Relaxed structures: NbOBrI

Biaxial strain was applied to a sheet of NbOBrI in its plane. Positive strain is tensile. Only the atoms relaxed in the strained cells.

A sheet of NbOBrI, relaxed in PBE (Quantum ESPRESSO) (doubtful):
8
Lattice="3.9336 0 0 0 7.259 0 0 0 17.5734" pbc="T T F"
I 0.003 0 6.486
Br 0.037 3.629 7.038
O 1.961 1.603 8.787
Nb 3.778 1.577 8.787
O 1.961 5.656 8.787
Nb 3.778 5.682 8.787
Br 0.037 3.629 10.536
I 0.003 0 11.087

A sheet of NbOBrI, -1.5% biaxial strain in its plane, relaxed in PBE (Quantum ESPRESSO) (doubtful):
8
Lattice="3.8738 0 0 0 7.1509 0 0 0 17.5734" pbc="T T F"
I 3.864 0 6.468
Br 0.015 3.575 7.01
O 1.919 1.592 8.787
Nb 3.767 1.553 8.787
O 1.919 5.559 8.787
Nb 3.767 5.598 8.787
Br 0.015 3.575 10.564
I 3.864 0 11.106

A sheet of NbOBrI, +1.5% biaxial strain in its plane, relaxed in PBE (Quantum ESPRESSO) (doubtful):
8
Lattice="3.9918 0 0 0 7.3687 0 0 0 17.5734" pbc="T T F"
I 0.011 0 6.506
Br 0.045 3.684 7.061
O 2.005 1.624 8.787
Nb 3.803 1.603 8.787
O 2.005 5.744 8.787
Nb 3.803 5.766 8.787
Br 0.045 3.684 10.513
I 0.011 0 11.067

A sheet of NbOBrI, +3% biaxial strain in its plane, relaxed in PBE (Quantum ESPRESSO) (doubtful):
8
Lattice="4.0508 0 0 0 7.4776 0 0 0 17.5734" pbc="T T F"
I 0.017 0 6.527
Br 0.049 3.739 7.08
O 2.051 1.649 8.787
Nb 3.834 1.631 8.787
O 2.051 5.829 8.787
Nb 3.834 5.846 8.787
Br 0.049 3.739 10.493
I 0.017 0 11.046
